Relaxed structures: BiOI

In BiOI, one Bi atom in 8 was replaced by Ti, Cd or Sn. All runs used one cell of 24 atoms, in which the atoms and the lattice relaxed.

BiOI (P4/nmm), relaxed in LDA (CP2K):
{"group": "P4/nmm", "origin": 2, "cell": {"a": 3.974, "c": 9.03}, "sites": [["Bi", "2c", 0.25, 0.25, 0.1362], ["I", "2c", 0.25, 0.25, 0.6634], ["O", "2a", 0.25, 0.75, 0]]}

Ti substituting for Bi in BiOI (P4/nmm), 1 in 8, spin-polarized, relaxed in PBE+D3(BJ) (VASP):
{"group": "I4mm", "cell": {"a": 7.921, "c": 18.209}, "sites": [["Bi", "2a", 0, 0, 0.1781], ["Bi", "4b", 0, 0.5, 0.1783], ["Bi", "8c", 0.2497, 0.2497, 0.817], ["I", "2a", 0, 0, 0.418], ["I", "2a", 0, 0, 0.9201], ["I", "4b", 0, 0.5, 0.4177], ["I", "8c", 0.2446, 0.2446, 0.5837], ["O", "8d", 0, 0.2367, 0.7468], ["O", "8d", 0, 0.253, 0.2491], ["Ti", "2a", 0, 0, 0.7052]]}

Ti substituting for Bi in BiOI (P4/nmm), 1 in 8, spin-polarized, relaxed in LDA (CP2K):
{"group": "I4mm", "cell": {"a": 7.875, "c": 17.985}, "sites": [["Bi", "2a", 0, 0, 0.1787], ["Bi", "4b", 0, 0.5, 0.178], ["Bi", "8c", 0.2496, 0.2496, 0.8173], ["I", "2a", 0, 0, 0.4177], ["I", "2a", 0, 0, 0.9207], ["I", "4b", 0, 0.5, 0.4173], ["I", "8c", 0.2421, 0.2421, 0.5841], ["O", "8d", 0, 0.2316, 0.7464], ["O", "8d", 0, 0.2532, 0.2491], ["Ti", "2a", 0, 0, 0.7046]]}

Cd substituting for Bi in BiOI (P4/nmm), 1 in 8, relaxed in PBE+D3(BJ) (VASP):
{"group": "I4mm", "cell": {"a": 7.938, "c": 18.615}, "sites": [["Bi", "2a", 0, 0, 0.1833], ["Bi", "4b", 0, 0.5, 0.1834], ["Bi", "8c", 0.2461, 0.2461, 0.8142], ["Cd", "2a", 0, 0, 0.6818], ["I", "2a", 0, 0, 0.4191], ["I", "2a", 0, 0, 0.9197], ["I", "4b", 0, 0.5, 0.4211], ["I", "8c", 0.2435, 0.2435, 0.5832], ["O", "8d", 0, 0.2482, 0.2488], ["O", "8d", 0, 0.2545, 0.7506]]}

Cd substituting for Bi in BiOI (P4/nmm), 1 in 8, relaxed in LDA (CP2K):
{"group": "I4mm", "cell": {"a": 7.874, "c": 18.438}, "sites": [["Bi", "2a", 0, 0, 0.1828], ["Bi", "4b", 0, 0.5, 0.1828], ["Bi", "8c", 0.2463, 0.2463, 0.8144], ["Cd", "2a", 0, 0, 0.6838], ["I", "2a", 0, 0, 0.4193], ["I", "2a", 0, 0, 0.9196], ["I", "4b", 0, 0.5, 0.4212], ["I", "8c", 0.2429, 0.2429, 0.5833], ["O", "8d", 0, 0.2485, 0.2489], ["O", "8d", 0, 0.2533, 0.7501]]}

Sn substituting for Bi in BiOI (P4/nmm), 1 in 8, spin-polarized, relaxed in PBE+D3(BJ) (VASP) (doubtful):
{"group": "I4mm", "cell": {"a": 7.968, "c": 18.264}, "sites": [["Bi", "2a", 0, 0, 0.1815], ["Bi", "4b", 0, 0.5, 0.1815], ["Bi", "8c", 0.2492, 0.2492, 0.8176], ["I", "2a", 0, 0, 0.4183], ["I", "2a", 0, 0, 0.9191], ["I", "4b", 0, 0.5, 0.4181], ["I", "8c", 0.2495, 0.2495, 0.5824], ["O", "8d", 0, 0.2453, 0.7488], ["O", "8d", 0, 0.2512, 0.25], ["Sn", "2a", 0, 0, 0.6874]]}

Sn substituting for Bi in BiOI (P4/nmm), 1 in 8, spin-polarized, relaxed in r2SCAN+D3(BJ) (GPAW):
{"group": "I4mm", "cell": {"a": 7.951, "c": 18.534}, "sites": [["Bi", "2a", 0, 0, 0.1821], ["Bi", "4b", 0, 0.5, 0.1821], ["Bi", "8c", 0.2499, 0.2499, 0.3156], ["I", "2a", 0, 0, 0.4156], ["I", "2a", 0, 0, 0.9165], ["I", "4b", 0, 0.5, 0.4152], ["I", "8c", 0.2491, 0.2491, 0.5853], ["O", "8d", 0, 0.2434, 0.7491], ["O", "8d", 0, 0.2519, 0.2495], ["Sn", "2a", 0, 0, 0.6935]]}

Sn substituting for Bi in BiOI (P4/nmm), 1 in 8, spin-polarized, relaxed in LDA (CP2K):
{"group": "I4mm", "cell": {"a": 7.909, "c": 18.05}, "sites": [["Bi", "2a", 0, 0, 0.1799], ["Bi", "4b", 0, 0.5, 0.1803], ["Bi", "8c", 0.2499, 0.2499, 0.8179], ["I", "2a", 0, 0, 0.4188], ["I", "2a", 0, 0, 0.9198], ["I", "4b", 0, 0.5, 0.4183], ["I", "8c", 0.249, 0.249, 0.582], ["O", "8d", 0, 0.2436, 0.7489], ["O", "8d", 0, 0.2515, 0.2496], ["Sn", "2a", 0, 0, 0.6906]]}
